Relaxed structures: Mn3B2

Films of Mn3B2 with (101) faces were cut to different thicknesses. Each has the bulk's composition, and bare surfaces. The in-plane lattice was held at the bulk's, and all atoms relaxed.

The (101) surface of Mn3B2 (P4/mbm), 3.8 Å film, spin-polarized, relaxed in PBEsol (doubtful):
15
Lattice="5.3954 0 0 0 6.1287 0 0 0 16.4391" pbc="T T F"
Mn 1.001 5.147 6.604
B 3.344 2.099 6.831
Mn 5.388 1.439 6.916
B 2.089 0.897 7.138
Mn 4.437 3.578 7.614
Mn 1.799 2.961 7.828
B 4.745 5.677 7.788
Mn 2.698 5.133 8.22
Mn 3.596 1.175 8.612
B 0.651 4.588 8.651
Mn 0.958 0.559 8.825
B 3.307 3.239 9.301
Mn 0.008 2.697 9.524
B 2.052 2.037 9.608
Mn 4.394 5.118 9.835

The (101) surface of Mn3B2 (P4/mbm), 5.1 Å film, spin-polarized, relaxed in PBEsol:
20
Lattice="5.3954 0 0 0 6.1287 0 0 0 17.7186" pbc="T T F"
Mn 0.976 5.252 6.579
B 3.33 2.074 6.822
Mn 5.35 1.418 6.931
B 2.06 0.881 7.204
Mn 4.423 3.558 7.595
Mn 1.804 2.873 7.829
B 4.746 5.674 7.854
Mn 2.722 5.155 8.162
B 0.631 4.556 8.473
Mn 3.63 1.183 8.694
Mn 0.933 0.578 9.025
B 3.329 3.334 9.246
Mn 0.025 2.735 9.557
B 2.049 2.216 9.864
Mn 4.502 5.017 9.89
Mn 1.726 4.332 10.124
B 4.758 0.881 10.515
Mn 2.652 0.343 10.788
B 0.632 5.816 10.896
Mn 3.674 2.638 11.14

The (101) surface of Mn3B2 (P4/mbm), 6.4 Å film, spin-polarized, relaxed in PBEsol:
25
Lattice="5.3954 0 0 0 6.1287 0 0 0 18.9982" pbc="T T F"
Mn 1.025 5.258 6.615
B 3.35 2.088 6.821
Mn 5.378 1.448 6.973
B 2.078 0.901 7.214
Mn 4.38 3.634 7.56
Mn 1.816 2.926 7.836
B 4.748 5.703 7.835
Mn 2.727 5.21 8.247
B 0.64 4.568 8.527
Mn 3.626 1.21 8.69
Mn 0.914 0.52 9.051
B 3.332 3.332 9.247
Mn 0 2.758 9.499
B 2.064 2.183 9.751
Mn 4.482 4.995 9.947
Mn 1.77 4.305 10.309
B 4.756 0.947 10.471
Mn 2.669 0.305 10.751
Mn 3.58 2.59 11.162
B 0.647 5.941 11.163
Mn 1.016 1.882 11.438
B 3.318 4.614 11.784
Mn 0.018 4.067 12.025
B 2.045 3.427 12.177
Mn 4.37 0.257 12.384

The (101) surface of Mn3B2 (P4/mbm), 7.7 Å film, spin-polarized, relaxed in PBEsol:
30
Lattice="5.3954 0 0 0 6.1287 0 0 0 20.2777" pbc="T T F"
Mn 1.057 5.254 6.635
B 3.322 2.149 6.825
Mn 5.37 1.501 6.922
B 2.078 0.939 7.219
Mn 4.372 3.673 7.594
B 4.746 5.732 7.837
Mn 1.786 2.937 7.887
Mn 2.707 5.246 8.324
B 0.643 4.6 8.553
Mn 3.637 1.248 8.671
Mn 0.89 0.6 9.026
B 3.33 3.336 9.272
Mn 5.373 2.827 9.577
B 2.054 2.182 9.808
Mn 4.496 5.05 9.956
Mn 1.798 4.219 10.322
B 4.751 0.958 10.47
Mn 2.675 0.313 10.701
B 0.632 5.933 11.006
Mn 3.587 2.54 11.252
Mn 0.939 1.892 11.606
B 3.341 4.669 11.725
Mn 0.01 4.022 11.954
Mn 4.484 0.203 12.39
B 2.048 3.537 12.441
Mn 1.675 5.596 12.683
B 4.775 2.201 13.059
Mn 2.673 1.639 13.355
B 0.624 0.991 13.453
Mn 3.755 4.015 13.642
